Relaxed structures: Pt2AgGa

In Pt2AgGa, every Ag atom was replaced by Mg or Cd. Each began in the structure of Pt2AgGa, and the atoms and the lattice relaxed within its symmetry.

Pt2AgGa (P4/mmm), relaxed in LDA (Quantum ESPRESSO):
{"group": "P4/mmm", "cell": {"a": 2.851, "c": 7.212}, "sites": [["Ag", "1c", 0.5, 0.5, 0], ["Ga", "1d", 0.5, 0.5, 0.5], ["Pt", "2g", 0, 0, 0.2774]]}

Pt2AgGa (P4/mmm), relaxed in mBEEF (VASP):
{"group": "P4/mmm", "cell": {"a": 2.86, "c": 7.363}, "sites": [["Ag", "1c", 0.5, 0.5, 0], ["Ga", "1d", 0.5, 0.5, 0.5], ["Pt", "2g", 0, 0, 0.2819]]}

Pt2MgGa (P4/mmm), relaxed in PBEsol (VASP):
{"group": "P4/mmm", "cell": {"a": 2.892, "c": 7.176}, "sites": [["Ga", "1d", 0.5, 0.5, 0.5], ["Mg", "1c", 0.5, 0.5, 0], ["Pt", "2g", 0, 0, 0.2692]]}

Pt2MgGa (P4/mmm), relaxed in LDA (Quantum ESPRESSO):
{"group": "P4/mmm", "cell": {"a": 2.863, "c": 7.115}, "sites": [["Ga", "1d", 0.5, 0.5, 0.5], ["Mg", "1c", 0.5, 0.5, 0], ["Pt", "2g", 0, 0, 0.2684]]}

Pt2MgGa (P4/mmm), relaxed in mBEEF (VASP):
{"group": "P4/mmm", "cell": {"a": 2.875, "c": 7.14}, "sites": [["Ga", "1d", 0.5, 0.5, 0.5], ["Mg", "1c", 0.5, 0.5, 0], ["Pt", "2g", 0, 0, 0.2698]]}

Pt2CdGa (P4/mmm), relaxed in LDA (Quantum ESPRESSO):
{"group": "P4/mmm", "cell": {"a": 2.867, "c": 7.377}, "sites": [["Cd", "1c", 0.5, 0.5, 0], ["Ga", "1d", 0.5, 0.5, 0.5], ["Pt", "2g", 0, 0, 0.2799]]}

Pt2CdGa (P4/mmm), relaxed in mBEEF (VASP):
{"group": "P4/mmm", "cell": {"a": 2.903, "c": 7.385}, "sites": [["Cd", "1c", 0.5, 0.5, 0], ["Ga", "1d", 0.5, 0.5, 0.5], ["Pt", "2g", 0, 0, 0.2847]]}

Pt2MgGa (P4/mmm), held on the lattice of Pt2AgGa, relaxed in r2SCAN (VASP):
{"group": "P4/mmm", "cell": {"a": 2.896, "c": 7.356}, "sites": [["Ga", "1d", 0.5, 0.5, 0.5], ["Mg", "1c", 0.5, 0.5, 0], ["Pt", "2g", 0, 0, 0.2688]]}

Pt2MgGa (P4/mmm), held on the lattice of Pt2AgGa, relaxed in PBEsol (VASP):
{"group": "P4/mmm", "cell": {"a": 2.876, "c": 7.29}, "sites": [["Ga", "1d", 0.5, 0.5, 0.5], ["Mg", "1c", 0.5, 0.5, 0], ["Pt", "2g", 0, 0, 0.2686]]}

Pt2MgGa (P4/mmm), held on the lattice of Pt2AgGa, relaxed in LDA (Quantum ESPRESSO):
{"group": "P4/mmm", "cell": {"a": 2.851, "c": 7.212}, "sites": [["Ga", "1d", 0.5, 0.5, 0.5], ["Mg", "1c", 0.5, 0.5, 0], ["Pt", "2g", 0, 0, 0.2679]]}

Pt2MgGa (P4/mmm), held on the lattice of Pt2AgGa, relaxed in mBEEF (VASP):
{"group": "P4/mmm", "cell": {"a": 2.86, "c": 7.364}, "sites": [["Ga", "1d", 0.5, 0.5, 0.5], ["Mg", "1c", 0.5, 0.5, 0], ["Pt", "2g", 0, 0, 0.2697]]}
